Computed properties of Cs5NaH4F2 (Cmmm)

This crystal was built from Cs3H2F (I4/mmm) by replacing 16.7% of the Cs by Na in an ordered pattern.

r2SCAN: meta-GGA DFT (our DFT code), gave the structure
HSE06: hybrid DFT (Quantum ESPRESSO), at the r2SCAN geometry
PBEsol: plane-wave DFT (our DFT code), relaxed for itself

Computing times, on virtual CPUs of a shared AMD EPYC server
Method | k-points | One run
r2SCAN (our DFT code) | 4×5×5 | 58 s on 1 CPU
PBEsol (our DFT code) | 4×5×5 | 44 s on 1 CPU
HISS (our DFT code) | 3×3×3 | 56 s on 1 CPU
HSE06 (Quantum ESPRESSO) | 3×3×3 | not given
One run is the wall time to compute the 12-atom cell from scratch, at fixed geometry with those k-points, plus any analysis of its bands, orbitals and charges, which differs between methods.

A machine-learned potential finds that this structure, once disturbed, distorts and gains at least 22 meV per atom. The HSE06 k-mesh misses a band edge, which was reached by a step of 0.42 eV along the r2SCAN bands.

data_Cs5NaH4F2
_symmetry_space_group_name_H-M 'Cmmm'
_symmetry_Int_Tables_number 65
_cell_length_a 6.101
_cell_length_b 18.334
_cell_length_c 6.096
_cell_angle_alpha 90
_cell_angle_beta 90
_cell_angle_gamma 90
loop_
_atom_site_label
_atom_site_fract_x
_atom_site_fract_y
_atom_site_fract_z
H1 0 0.1218 0
H2 0 0.3283 0.5
F1 0 0.5 0
F2 0 0 0.5
Na1 0 0 0
Cs1 0 0.5 0.5
Cs2 0 0.3461 0
Cs3 0 0.1553 0.5

Property | Method and value
Band gap (eV) | r2SCAN gives 3.03, HSE06 gives 3.61, PBEsol gives 2.48
Formation energy (eV/atom) | r2SCAN gives −1.072, PBEsol gives −0.975
Volume per atom (Å³) | r2SCAN gives 28.41, PBEsol gives 27.20
Bulk modulus (GPa) | PBEsol gives 11

In r2SCAN the gap is nearly direct in this ordered cell; the valence edge is mainly H s. Local-orbital LDA in the program SIESTA disagrees on the volume per atom, giving 25.16 Å³.

At 0 K, r2SCAN finds it unstable, with imaginary vibration at the zone centre (down to 138i cm⁻¹).